Computed properties of KRuSe2 (R3m)

This crystal was built from KRhSe2 (R3m) by replacing Rh by Ru.

Method
r2SCAN: meta-GGA DFT (our DFT code), gave the structure
HSE06: hybrid DFT (our DFT code), relaxed for itself
PBEsol: plane-wave DFT (our DFT code), relaxed for itself
PET-OMat-S: machine-learned potential, relaxed for itself

Computing times, on virtual CPUs of a shared AMD EPYC server
Method | k-points | One run
r2SCAN (our DFT code) | 12×12×12 | 1.9 min on 1 CPU
PBEsol (our DFT code) | 12×12×12 | 68 s on 1 CPU
SCAN (VASP) | 12×12×12 | not given
mBEEF (VASP) | 12×12×12 | not given
HSE06 (our DFT code) | 11×11×11 | 66 s on 12 CPUs
PET-OMat-S | n/a | under 1 s on 1 CPU
PBEsol+DMFT (w2dynamics) | 10×10×10 | not given
One run is the wall time to compute the 4-atom cell from scratch, at fixed geometry with those k-points, plus any analysis of its bands, orbitals and charges, which differs between methods. DMFT's k-points and times are for primitive cells, which can have fewer atoms, and one run covers its bands and all the iterations of its loop.

The Fermi velocity is from interpolated bands, which at times puts it 10 to 20% too low. HSE06 tends to make a metal's bands too wide and its moments too large, so a GGA is often nearer to measurement. The density of states is a broadened average over interpolated bands, and can be 20% or more from the value at the Fermi level itself. A review of the runs doubts the highest phonon at Γ, band gap and formation energy from HSE06 (our DFT code), as the run may have ended in a false, metastable or unconverged electronic or spin state.

Structure
The crystal is trigonal (R3m). Its primitive cell in JSON:
{"lattice_angstrom": [[1.9296, -3.3422, 0.0], [3.8592, 0.0, 0.0], [0.0, 2.2281, 7.1063]], "species": ["K", "Se", "Se", "Ru"], "fractional": [[0.9983, 0.0009, 0.9974], [0.1159, 0.442, 0.6739], [0.5554, 0.2223, 0.3331], [0.3432, 0.8284, 0.5148]]}

Stability
At 0 K, r2SCAN finds no imaginary vibration at the zone centre.

Properties
Property | r2SCAN | HSE06 | PBEsol | PET-OMat-S
Formation energy (eV/atom) | −0.635 | −0.617 | −0.510 | −0.494
Volume per atom (Å³) | 22.91 | 22.82 | 22.30 | 23.66
Bulk modulus (GPa) | n/a | n/a | 59 | 51
Density of states at E_F (states/eV per atom) | 0.98 | 0.44 | 0.94 | n/a
Shear modulus (GPa) | n/a | n/a | 26 | 20
Debye temperature from elasticity (K) | n/a | n/a | 254 | 228
Highest phonon at Γ (cm⁻¹) | 220 | 256 | 232 | 201
Mean Fermi velocity (10⁵ m/s) | 1.9 | 2.9 | 2.0 | n/a

It has no band gap in r2SCAN, and the states at the Fermi level are mainly Ru d and Se p. It has none in HSE06 either. Dynamical mean-field theory (PBEsol+DMFT in w2dynamics; U = 4.7 eV and J = 0.62 eV on Ru d; a static U of 3 eV on Se p) describes the paramagnet at 600 K. Such results depend on U and J, and some true Mott insulators stay metals. The paramagnet is a Fermi liquid. It has a mass enhancement of 1.4 and no large unscreened d moment.